Relaxed structures: Mg3Zn2O5

One point defect at a time was put into Mg3Zn2O5: Zn vacancy; Mg-on-Zn antisite; H interstitial. The perfect cell has 40 atoms. Its lattice was held, and the atoms relaxed.

Mg3Zn2O5 (R-3m), relaxed in PBE (VASP):
{"group": "R-3m", "cell": {"a": 3.034, "c": 36.999}, "sites": [["Mg", "3a", 0, 0, 0], ["Mg", "6c", 0, 0, 0.1997], ["O", "3b", 0, 0, 0.5], ["O", "6c", 0, 0, 0.1014], ["O", "6c", 0, 0, 0.3011], ["Zn", "6c", 0, 0, 0.4002]]}

A neutral Zn vacancy in Mg3Zn2O5 (R-3m), 40-atom cell, spin-polarized, relaxed in PBE (VASP):
{"group": "R3m", "cell": {"a": 6.067, "c": 36.999}, "sites": [["Mg", "3a", 0, 0, 0.301], ["Mg", "3a", 0, 0, 0.4992], ["Mg", "3a", 0, 0, 0.6987], ["Mg", "9b", 0.0057, 0.5028, 0.5023], ["Mg", "9b", 0.1668, 0.3336, 0.0327], ["Mg", "9b", 0.1694, 0.3388, 0.6317], ["O", "3a", 0, 0, 0.1987], ["O", "3a", 0, 0, 0.3987], ["O", "3a", 0, 0, 0.6015], ["O", "3a", 0, 0, 0.8021], ["O", "3a", 0, 0, 0.9993], ["O", "9b", 0.0002, 0.5001, 0.3988], ["O", "9b", 0.0019, 0.5009, 0.8006], ["O", "9b", 0.0183, 0.5091, 0.1982], ["O", "9b", 0.1672, 0.3344, 0.3336], ["O", "9b", 0.1756, 0.3512, 0.9351], ["Zn", "3a", 0, 0, 0.1007], ["Zn", "9b", 0, 0.5, 0.9003], ["Zn", "9b", 0.1671, 0.3341, 0.4333]]}

A neutral Mg-on-Zn antisite in Mg3Zn2O5 (R-3m), 40-atom cell, relaxed in PBE (VASP):
{"group": "R3m", "cell": {"a": 6.067, "c": 36.999}, "sites": [["Mg", "3a", 0, 0, 0.2997], ["Mg", "3a", 0, 0, 0.5007], ["Mg", "3a", 0, 0, 0.6998], ["Mg", "3a", 0, 0, 0.9002], ["Mg", "9b", 0.0003, 0.5001, 0.3004], ["Mg", "9b", 0.1668, 0.3336, 0.033], ["Mg", "9b", 0.1668, 0.3336, 0.8332], ["O", "3a", 0, 0, 0], ["O", "3a", 0, 0, 0.1989], ["O", "3a", 0, 0, 0.3986], ["O", "3a", 0, 0, 0.6015], ["O", "3a", 0, 0, 0.801], ["O", "9b", 0.0002, 0.5001, 0.9999], ["O", "9b", 0.0043, 0.5022, 0.601], ["O", "9b", 0.1667, 0.3334, 0.7319], ["O", "9b", 0.1669, 0.3338, 0.1345], ["O", "9b", 0.1689, 0.3377, 0.5327], ["Zn", "3a", 0, 0, 0.0998], ["Zn", "9b", 0, 0.5, 0.9002], ["Zn", "9b", 0.0004, 0.5002, 0.0999]]}

A neutral H interstitial in Mg3Zn2O5 (R-3m), 40-atom cell, relaxed in PBE (VASP):
{"group": "R3m", "cell": {"a": 6.067, "c": 36.999}, "sites": [["H", "3a", 0, 0, 0.9169], ["Mg", "3a", 0, 0, 0.0012], ["Mg", "3a", 0, 0, 0.2], ["Mg", "3a", 0, 0, 0.8007], ["Mg", "9b", 0.0025, 0.5012, 0.8003], ["Mg", "9b", 0.0087, 0.5044, 0.1987], ["Mg", "9b", 0.1684, 0.3368, 0.336], ["O", "3a", 0, 0, 0.1018], ["O", "3a", 0, 0, 0.3049], ["O", "3a", 0, 0, 0.5002], ["O", "3a", 0, 0, 0.7004], ["O", "3a", 0, 0, 0.8901], ["O", "9b", 0.0004, 0.5002, 0.1023], ["O", "9b", 0.0009, 0.5005, 0.3022], ["O", "9b", 0.001, 0.5005, 0.7001], ["O", "9b", 0.0015, 0.5007, 0.8994], ["O", "9b", 0.1681, 0.3362, 0.8331], ["Zn", "3a", 0, 0, 0.4013], ["Zn", "3a", 0, 0, 0.6006], ["Zn", "9b", 0.1672, 0.3344, 0.7347], ["Zn", "9b", 0.1786, 0.3573, 0.937]]}
